GeSi3C (C2/m)

This crystal was derived from SnSi3C (C2/m; itself made from Si by substitution) by replacing Sn by Ge.

Method
We optimised the atoms and lattice with plane-wave PBE in VASP, keeping the symmetry.

Computing times, on virtual CPUs of a shared server
Method | k-points | One run
PBE (VASP) | 10×10×10 | 2.3 min on 8 CPUs
One run is the wall time to compute the 10-atom cell from scratch, at fixed geometry with those k-points, plus any analysis of its bands, orbitals and charges, which differs between methods.

The cell's proportions changed by 31% as it relaxed. The density of states is a broadened average over interpolated bands, and can be 20% or more from the value at the Fermi level itself. In a related crystal, the density of states at E_F still moved on a denser k-mesh. The formation energy's elemental references include diamond-cubic C.

Structure
The crystal is monoclinic (C2/m). Its primitive cell in extended XYZ format, in Å:
10
Lattice="0 -3.5526 0 -5.9001 1.7763 0.0077 -1.5884 1.7763 -7.7846" pbc="T T T"
C -2.009 1.776 -7.11
C -5.48 -1.776 -0.667
Si -1.619 0 -6.152
Si -3.506 -1.776 -0.53
Si -3.983 1.776 -7.247
Si -5.869 0 -1.625
Si -2.167 -1.776 -2.434
Si -5.321 1.776 -5.343
Ge -2.538 0 -3.927
Ge -4.951 0 -3.85

Properties
Property | PBE
Formation energy (eV/atom) | 0.287
Volume per atom (Å³) | 16.32
Density of states at E_F (states/eV per atom) | 0.08

It has no band gap in PBE. Local-orbital PBE in the program CP2K has no result, as its relaxation didn't settle in 14 steps. Local-orbital PBE in the program SIESTA has no result, as its relaxation didn't settle in 14 steps.

Stability
In PBE it is unstable against its elements.